NaYMn2O6 (P-6m2)

This crystal was modelled from RbYMn2O6 (P-6m2; itself made from BaMnO3 by substitution) by replacing Rb by Na.

Method
Structure relaxed by PBE in the program VASP. Relaxed separately: the machine-learned potential SevenNet-l3i5.

Computing times, on virtual CPUs of a shared server
Method | k-points | One run
PBE (VASP) | 7×7×6 | 3.3 min on 2 CPUs
SevenNet-l3i5 | n/a | 1.3 s on 1 CPU
One run is the wall time to compute the 10-atom cell from scratch, at fixed geometry with those k-points, plus any analysis of its bands, orbitals and charges, which differs between methods.

A machine-learned potential finds that this structure, once disturbed, distorts and gains at least 156 meV per atom. PBE often misses the gap of magnetic compounds like this one. The formation energy's elemental references include antiferromagnetic fcc Mn. The spins were started parallel, and another order may lie lower.

Structure
The crystal is hexagonal (P-6m2). Its primitive cell in POSCAR format:
NaYMn2O6
1.0
5.206 0 0
-2.603 4.5085 0
0 0 4.8373
O Mn Na Y
6 2 1 1
Direct
0.836 0.672 0.5
0.1606 0.8394 0
0.6789 0.8394 0
0.328 0.164 0.5
0.1606 0.3211 0
0.836 0.164 0.5
0 0 0.255
0 0 0.745
0.3333 0.6667 0.5
0.6667 0.3333 0

Properties
Method | Formation energy (eV/atom) | Spin moment per atom (μB) | Volume per atom (Å³)
PBE | −1.975 | 0.60 | 11.35
SevenNet-l3i5 | n/a | n/a | 11.46

It has no band gap in PBE.

Stability
At 0 K, SevenNet-l3i5 finds it unstable, with imaginary vibration at the zone centre (down to 249i cm⁻¹).